TaNb2FeC2 (P63/mmc)

The starting structure is that of Ta3AlC2 (P63/mmc), with Al replaced by Fe, and the Ta on one of its sites replaced by Nb.

Method
VASP relaxed the atoms and the lattice in PBE, with PBE PAW potentials (C, Fe_pv, Nb_pv, Ta_pv), a 520 eV cutoff, Gaussian smearing of 0.1 eV and 10×10×2 k-points along the computed cell's own vectors. The spins are collinear and spin–orbit coupling is left out, so no moment has an orbital part. An atom's moment is the part within a sphere round it, so the atoms' moments needn't add up to the cell's. In a test, such moments on V to Ni lay typically 0.2 to 0.4 μB from measured ordered moments. In a test, a search of spin orders like the one below ended with antiparallel spins for three in four known antiferromagnets, and with parallel ones for seven in eight ferromagnets.

Computing times, on virtual CPUs of a shared server
Method | k-points | Work | Runs | Total CPU time
PBE (VASP) | 10×10×2 | 1 cell of 12 atoms, relaxed | 7 | 4 h
A total includes any relaxation, mostly from another method's geometry, and further runs for band edges, spin states, other properties or references, whose cells and meshes can differ.

The PBE formation energy is against the pure elements, each relaxed by the same method, and has no fitted corrections. In a test on known compounds, such values lay typically 0.05 eV per atom from measured enthalpies, and over 0.18 in one case of ten. It doesn't show whether the crystal is stable against other compounds.

Structure
The crystal is hexagonal (P63/mmc). Its 12-atom cell in extended XYZ format, in Å:
12
Lattice="3.1371 0 0 -1.5686 2.7168 0 0 0 18.2045" pbc="T T T"
C 1.569 0.906 7.79
C 1.569 0.906 1.313
C 0 1.811 10.415
C 0 1.811 16.892
Fe 0 0 4.551
Fe 0 0 13.653
Nb 0 1.811 2.567
Nb 1.569 0.906 11.669
Nb 0 1.811 6.535
Nb 1.569 0.906 15.638
Ta 0 0 9.102
Ta 0 0 0

Spin moments in μB, in the same order of atoms:
PBE: −0.01 −0.01 0.01 0.01 1.90 −1.90 −0.12 0.12 −0.12 0.12 0.00 0.00

Results
Property | Method and value
Net spin moment of the 12-atom cell | PBE gives 0.00 μB
Formation energy | PBE gives −0.293 eV/atom
Volume | PBE gives 12.93 Å³ per atom

In PBE the state given has antiparallel spins that cancel, and no gap or one of under 0.1 eV. Its spins started with sizes of 3 μB on Fe. The crystal was first relaxed from a start with parallel spins, and two other patterns of signs were then tried at that geometry. The lower lay 20 meV per atom of Fe below the first state, so it was relaxed in its turn and is the one given. The first had parallel spins, with a net moment of 3.05 μB for this cell. An order that wasn't tried may lie lower. The relaxation kept the symmetry of the atoms and their starting spins. Any distortions of under 0.02 Å were then averaged out.